Magnetic moments of Rb3CoNi2F9 (P63/mmc)

The starting structure is that of RbCoF3 (P63/mmc), with the Co on one of its sites replaced by Ni.

Method
VASP relaxed the atoms and the lattice in PBE+U, with PBE PAW potentials (F, Co, Ni_pv, Rb_sv), a 520 eV cutoff, Gaussian smearing of 0.05 eV, U = 3.32 eV on Co d, U = 6.2 eV on Ni d and 5×5×2 k-points along the computed cell's own vectors. r2SCAN was run once at that geometry, with no U, from the same starting spins. The spins are collinear and spin–orbit coupling is left out, so no moment has an orbital part. An atom's moment is the part within a sphere round it, so the atoms' moments needn't add up to the cell's. In a test, such moments on V to Ni lay typically 0.2 to 0.4 μB from measured ordered moments. In a test, a search of spin orders like the one below ended with antiparallel spins for three in four known antiferromagnets, and with parallel ones for seven in eight ferromagnets.

Computing times, on virtual CPUs of a shared Intel Xeon server
Method | k-points | Work | Runs | Total CPU time
PBE+U (VASP) | 5×5×2 | 1 cell of 30 atoms, relaxed | 13 | 34 h
r2SCAN (VASP) | 5×5×2 | 1 cell of 30 atoms, fixed geometry | 1 | 35 h
A total includes any relaxation, mostly from another method's geometry, and further runs for band edges, spin states, other properties or references, whose cells and meshes can differ.

The PBE+U formation energy is against the pure elements, each relaxed by the same method but with no U on Co or Ni. It includes the fitted corrections of Wang et al. (2021) that the Materials Project uses: −0.462 eV for each F, −1.638 eV for each Co and −2.541 eV for each Ni. In a test on known compounds, such values lay typically 0.05 eV per atom from measured enthalpies, and over 0.18 in one case of ten. It doesn't show whether the crystal is stable against other compounds.

Structure
The crystal is hexagonal (P63/mmc). Its 30-atom cell in extended XYZ format, in Å:
30
Lattice="5.952 0 0 -2.976 5.1546 0 0 0 14.5506" pbc="T T T"
F 1.653 2.479 3.632
F -0.001 4.961 10.908
F -1.486 4.291 13.376
F 4.461 0.857 6.101
F 1.49 0.857 1.164
F 1.485 4.291 13.376
F 1.485 4.291 8.439
F -1.486 4.291 8.439
F 2.975 3.431 6.101
F 1.322 2.669 10.908
F 2.975 3.431 1.164
F -0.001 1.717 13.376
F 4.298 2.479 3.632
F -1.323 2.669 10.908
F 1.49 0.857 6.101
F 2.975 0.188 3.632
F 4.461 0.857 1.164
F -0.001 1.717 8.439
Co 2.975 5.151 7.27
Co 2.975 5.151 14.545
Ni 2.975 1.715 2.256
Ni -0.001 3.433 9.531
Ni -0.001 3.433 12.284
Ni 2.975 1.715 5.009
Rb 2.975 5.151 3.632
Rb -0.001 3.433 5.89
Rb 2.975 1.715 13.165
Rb -0.001 3.433 1.375
Rb 2.975 1.715 8.65
Rb 2.975 5.151 10.908

Spin moments in μB, in the same order of atoms:
PBE+U: 0.00 0.00 0.00 0.00 0.00 0.00 0.00 0.00 0.00 0.00 0.00 0.00 0.00 0.00 0.00 0.00 0.00 0.00 2.78 −2.78 1.82 −1.82 1.82 −1.82 0.00 0.00 0.00 0.00 0.00 0.00
r2SCAN: 0.00 0.00 0.00 0.00 0.00 0.00 0.00 0.00 0.00 0.00 0.00 0.00 0.00 0.00 0.00 0.00 0.00 0.00 2.73 −2.73 1.74 −1.74 1.74 −1.74 0.00 0.00 0.00 0.00 0.00 0.00

Results
Property | Method and value
Net spin moment of the 30-atom cell | PBE+U gives 0.00 μB, r2SCAN gives 0.00 μB
Formation energy | PBE+U gives −2.651 eV/atom
Volume | PBE+U gives 14.88 Å³ per atom

In PBE+U the state given has antiparallel spins that cancel, and a gap at the computed k-points. Its spins started with sizes of 4 μB on Co and 3 μB on Ni. The crystal was first relaxed from a start with parallel spins, and two other patterns of signs were then tried at that geometry. The lower lay 28 meV per atom of Co or Ni below the first state, so it was relaxed in its turn and was taken further. The first had parallel spins, with a net moment of 14.00 μB for this cell. An order that wasn't tried may lie lower. While the symmetry was kept, the lowest of these states had partly filled d levels and no gap. So it was relaxed again with no symmetry, which lets the d orbitals fill otherwise. That lowered it by 60 meV per atom, and gave the structure and values here. The orders weren't compared again. Any distortions of under 0.02 Å were then averaged out.